Relaxed structures: Pb3Hf2TiO9

One point defect at a time was put into Pb3Hf2TiO9: Ti-on-Hf antisite (site 1 of 2); Ti-on-Pb antisite (site 1 of 3). The perfect cell has 30 atoms. Its lattice was held, and the atoms relaxed.

A neutral Ti-on-Hf antisite (site 1 of 2) in Pb3Hf2TiO9 (P3m1), 30-atom cell, relaxed in r2SCAN (VASP):
30
Lattice="5.7452 0 0 -2.8726 4.9755 0 0 0 14.261" pbc="T T T"
Hf 0 0 0.158
O 0 1.74 1.193
O -1.366 4.106 1.193
O 1.366 4.106 1.193
Pb 2.873 1.658 1.662
Ti 0 3.317 2.586
O 2.873 0.023 3.495
O 1.456 2.476 3.495
O 4.289 2.476 3.495
Pb 0 0 3.863
Ti 2.873 1.658 4.904
O 1.44 0.831 5.808
O 4.305 0.831 5.808
O 2.873 3.313 5.808
Pb 0 3.317 6.332
Hf 0 0 7.23
O 0 1.739 8.229
O -1.366 4.106 8.229
O 1.366 4.106 8.229
Pb 2.873 1.658 8.663
Ti 0 3.317 9.619
O 2.873 0.006 10.542
O 1.442 2.485 10.542
O 4.303 2.485 10.542
Pb 0 0 11.077
Hf 2.873 1.658 11.966
O 1.382 0.798 12.989
O 4.363 0.798 12.989
O 2.873 3.38 12.989
Pb 0 3.317 13.6

A neutral Ti-on-Hf antisite (site 1 of 2) in Pb3Hf2TiO9 (P3m1), 30-atom cell, relaxed in PBEsol (VASP):
30
Lattice="5.7233 0 0 -2.8617 4.9565 0 0 0 14.2057" pbc="T T T"
Hf 0 0 0.162
O 0 1.737 1.2
O -1.358 4.088 1.2
O 1.358 4.088 1.2
Pb 2.862 1.652 1.649
Ti 0 3.304 2.583
O 2.862 0.025 3.488
O 1.453 2.466 3.488
O 4.27 2.466 3.488
Pb 0 0 3.837
Ti 2.862 1.652 4.879
O 1.434 0.828 5.784
O 4.29 0.828 5.784
O 2.862 3.301 5.784
Pb 0 3.304 6.298
Hf 0 0 7.194
O 0 1.737 8.199
O -1.358 4.088 8.199
O 1.358 4.088 8.199
Pb 2.862 1.652 8.616
Ti 0 3.304 9.577
O 2.862 0.007 10.499
O 1.437 2.475 10.499
O 4.286 2.475 10.499
Pb 0 0 11.027
Hf 2.862 1.652 11.91
O 1.375 0.794 12.944
O 4.348 0.794 12.944
O 2.862 3.369 12.944
Pb 0 3.304 13.545

A neutral Ti-on-Pb antisite (site 1 of 3) in Pb3Hf2TiO9 (P3m1), 30-atom cell, spin-polarized, relaxed in r2SCAN (VASP):
30
Lattice="5.7452 0 0 -2.8726 4.9755 0 0 0 14.261" pbc="T T T"
Hf 0 0 0.136
O 0 1.748 1.146
O -1.359 4.102 1.146
O 1.359 4.102 1.146
Pb 2.873 1.658 1.543
Ti 0 3.317 2.514
O 2.873 0.013 3.422
O 1.447 2.481 3.422
O 4.298 2.481 3.422
Pb 0 0 3.887
Hf 2.873 1.658 4.819
O 1.388 0.801 5.846
O 4.357 0.801 5.846
O 2.873 3.373 5.846
Ti 0 3.317 6.936
Hf 0 0 7.163
O 0 1.754 8.225
O -1.353 4.098 8.225
O 1.353 4.098 8.225
Pb 2.873 1.658 8.704
Ti 0 3.317 9.634
O 2.873 0.022 10.555
O 1.456 2.477 10.555
O 4.29 2.477 10.555
Pb 0 0 11.077
Hf 2.873 1.658 11.955
O 1.38 0.797 12.982
O 4.365 0.797 12.982
O 2.873 3.382 12.982
Pb 0 3.317 13.536

A neutral Ti-on-Pb antisite (site 1 of 3) in Pb3Hf2TiO9 (P3m1), 30-atom cell, spin-polarized, relaxed in PBEsol (VASP):
30
Lattice="5.7233 0 0 -2.8617 4.9565 0 0 0 14.2057" pbc="T T T"
Hf 0 0 0.14
O 0 1.745 1.147
O -1.351 4.084 1.147
O 1.351 4.084 1.147
Pb 2.862 1.652 1.523
Ti 0 3.304 2.502
O 2.862 0.014 3.406
O 1.443 2.471 3.406
O 4.281 2.471 3.406
Pb 0 0 3.849
Hf 2.862 1.652 4.784
O 1.385 0.799 5.824
O 4.339 0.799 5.824
O 2.862 3.358 5.824
Ti 0 3.304 6.965
Hf 0 0 7.109
O 0 1.755 8.191
O -1.342 4.079 8.191
O 1.342 4.079 8.191
Pb 2.862 1.652 8.669
Ti 0 3.304 9.605
O 2.862 0.026 10.516
O 1.453 2.466 10.516
O 4.27 2.466 10.516
Pb 0 0 11.035
Hf 2.862 1.652 11.904
O 1.372 0.792 12.935
O 4.351 0.792 12.935
O 2.862 3.372 12.935
Pb 0 3.304 13.475
